Computed properties of Tl2HgSnS4 (C2)

This crystal was built from Cs2HgSnS4 (C2) by replacing Cs by Tl.

How was it computed?
VASP relaxed the cell in r2SCAN, with PBE PAW potentials (S, Sn_d, Hg, Tl_d), a 450 eV cutoff, Gaussian smearing of 0.02 eV. A copy was also relaxed with the hybrid HSE06 (VASP) and PBEsol (VASP).

Computing times, on virtual CPUs of a shared Intel Xeon server
Method | k-points | One run
r2SCAN (VASP) | 5×5×5 | not given
r2SCAN (GPAW) | 5×5×5 | 5.3 min on 4 CPUs
PBEsol (VASP) | 5×5×5 | not given
rSCAN (VASP) | 5×5×5 | not given
TASK (VASP) | 5×5×5 | not given
HSE06 (VASP) | 3×3×3 | not given
M08-HX (VASP) | 3×3×3 | not given
One run is the wall time to compute the 8-atom cell from scratch, at fixed geometry with those k-points, plus any analysis of its bands, orbitals and charges, which differs between methods. Semilocal runs correct the energies, forces and stresses of HSE06 (VASP) for a coarse k-mesh, and a single run's time leaves them out.

Spin-orbit coupling is left out of the properties listed below, though the crystal holds Hg and Tl. The formation energy's elemental references include the S8 molecule. The HSE06 k-mesh is coarse, which can put its gap about 0.05 eV off.

What does the calculation predict?
Property | Method and value
Band gap (eV) | r2SCAN gives 1.76, HSE06 gives 2.32, PBEsol gives 1.16
Formation energy (eV/atom) | r2SCAN gives −0.435, HSE06 gives −0.372, PBEsol gives −0.322
Volume per atom (Å³) | r2SCAN gives 27.48, HSE06 gives 28.38, PBEsol gives 26.00
Harmonic-mean hole mass (m_e) | r2SCAN gives 0.61, HSE06 gives 0.62, PBEsol gives 0.51

In r2SCAN the valence edge is mainly S p and Tl s. M08-HX typically makes a semiconductor's gap 2.1 eV too wide. The hybrid M08-HX in the program VASP disagrees on the band gap, giving 4.23 eV.

What has been measured?
A sample of this composition has been made, with a cell that fits I-42m (quoted by Selezen, 2023).

What is known of its stability?
At 0 K, the machine-learned potential MACE-MPA-0 finds almost no stiffness against one strain.

Where are the atoms?
The crystal is monoclinic, C2 (No. 5), with a = 10.246 Å, b = 8.147 Å, c = 6.848 Å, β = 129.7°. Its sites are S 4c (0.1659, 0.493, 0.450), 4c (0.3174, 0.666, 0.108); Sn 2b (0, 0.307, 1/2); Tl 2a (0, 0.941, 0), 2b (0, 0.821, 1/2); Hg 2a (0, 0.484, 0).